Relaxed structures: BeCd2S2Se

In BeCd2S2Se, every Cd atom was replaced by Zn or Pb. Each began in the structure of BeCd2S2Se, and the atoms and the lattice relaxed within its symmetry.

BeCd2S2Se (P3m1), unstable to distortion according to a learned potential, relaxed in r2SCAN (VASP):
{"group": "P3m1", "cell": {"a": 3.957, "c": 10.023}, "sites": [["Be", "1a", 0, 0, 0.6601], ["Cd", "1b", "1/3", "2/3", 0.9697], ["Cd", "1c", "2/3", "1/3", 0.3524], ["S", "1a", 0, 0, 0.4555], ["S", "1b", "1/3", "2/3", 0.7194], ["Se", "1c", "2/3", "1/3", 0.0929]]}

BePb2S2Se (P3m1), unstable to distortion according to a learned potential, relaxed in r2SCAN (VASP):
{"group": "P3m1", "cell": {"a": 3.775, "c": 13.2}, "sites": [["Be", "1a", 0, 0, 0.6571], ["Pb", "1b", "1/3", "2/3", 0.9639], ["Pb", "1c", "2/3", "1/3", 0.3663], ["S", "1a", 0, 0, 0.4829], ["S", "1b", "1/3", "2/3", 0.6869], ["Se", "1c", "2/3", "1/3", 0.093]]}

BePb2S2Se (P3m1), unstable to distortion according to a learned potential, relaxed in PBE (VASP):
{"group": "P3m1", "cell": {"a": 3.811, "c": 13.123}, "sites": [["Be", "1a", 0, 0, 0.6558], ["Pb", "1b", "1/3", "2/3", 0.9632], ["Pb", "1c", "2/3", "1/3", 0.3657], ["S", "1a", 0, 0, 0.4838], ["S", "1b", "1/3", "2/3", 0.6871], ["Se", "1c", "2/3", "1/3", 0.0944]]}

BePb2S2Se (P3m1), held on the lattice of BeCd2S2Se, relaxed in r2SCAN (VASP):
{"group": "P3m1", "cell": {"a": 3.958, "c": 10.023}, "sites": [["Be", "1a", 0, 0, 0.6774], ["Pb", "1b", "1/3", "2/3", 0.9497], ["Pb", "1c", "2/3", "1/3", 0.3606], ["S", "1a", 0, 0, 0.4828], ["S", "1b", "1/3", "2/3", 0.684], ["Se", "1c", "2/3", "1/3", 0.0955]]}

BePb2S2Se (P3m1), held on the lattice of BeCd2S2Se, relaxed in PBE (VASP):
{"group": "P3m1", "cell": {"a": 3.989, "c": 10.073}, "sites": [["Be", "1a", 0, 0, 0.6784], ["Pb", "1b", "1/3", "2/3", 0.9488], ["Pb", "1c", "2/3", "1/3", 0.3611], ["S", "1a", 0, 0, 0.4835], ["S", "1b", "1/3", "2/3", 0.6827], ["Se", "1c", "2/3", "1/3", 0.0954]]}
